Relaxed structures: SiGe

Films of SiGe with (010) faces were cut to different thicknesses. Hydrogen caps every broken bond. Indices refer to the conventional cell of the ordered crystal (Imm2). On the cubic axes of the simpler crystal in which Si and Ge aren't told apart, (010) is of the type {110}. The in-plane lattice was held at the bulk's, and all atoms relaxed.

The (010) surface of SiGe (Imm2), 5.9 Å film, hydrogen-capped, relaxed in PBE (GPAW):
10
Lattice="3.9733 0 0 0 5.6082 0 0 0 19.5662" pbc="T T F"
H 1.987 0.551 6.514
H 0 3.69 6.644
Ge 1.987 1.428 7.812
Si 0 2.795 7.856
Si 0 4.152 9.783
Ge 1.987 5.547 9.783
Si 0 2.795 11.71
Ge 1.987 1.428 11.754
H 0 3.69 12.923
H 1.987 0.551 13.052

The (010) surface of SiGe (Imm2), 11.9 Å film, hydrogen-capped, relaxed in PBE (GPAW):
16
Lattice="3.9733 0 0 0 5.6082 0 0 0 25.5141" pbc="T T F"
H 1.987 0.559 6.511
H 0 3.697 6.648
Ge 1.987 1.434 7.812
Si 0 2.8 7.86
Si 0 4.154 9.793
Ge 1.987 5.552 9.787
Si 0 2.816 11.741
Ge 1.987 1.416 11.792
Ge 0 4.22 13.722
Si 1.987 0.011 13.773
Si 1.987 1.349 15.721
Ge 0 2.748 15.727
Ge 0 4.238 17.702
Si 1.987 5.604 17.654
H 1.987 0.892 18.866
H 0 3.364 19.003

The (010) surface of SiGe (Imm2), 17.8 Å film, hydrogen-capped, relaxed in PBE (GPAW):
22
Lattice="3.9733 0 0 0 5.6082 0 0 0 31.462" pbc="T T F"
H 1.987 0.561 6.513
H 0 3.699 6.648
Ge 1.987 1.437 7.813
Si 0 2.802 7.86
Si 0 4.156 9.793
Ge 1.987 5.555 9.788
Si 0 2.818 11.741
Ge 1.987 1.419 11.795
Ge 0 4.223 13.722
Si 1.987 0.014 13.777
Si 1.987 1.35 15.731
Ge 0 2.751 15.731
Si 1.987 0.014 17.685
Ge 0 4.223 17.74
Ge 1.987 1.419 19.667
Si 0 2.818 19.721
Si 0 4.156 21.669
Ge 1.987 5.555 21.674
Ge 1.987 1.437 23.649
Si 0 2.802 23.602
H 0 3.699 24.814
H 1.987 0.561 24.95
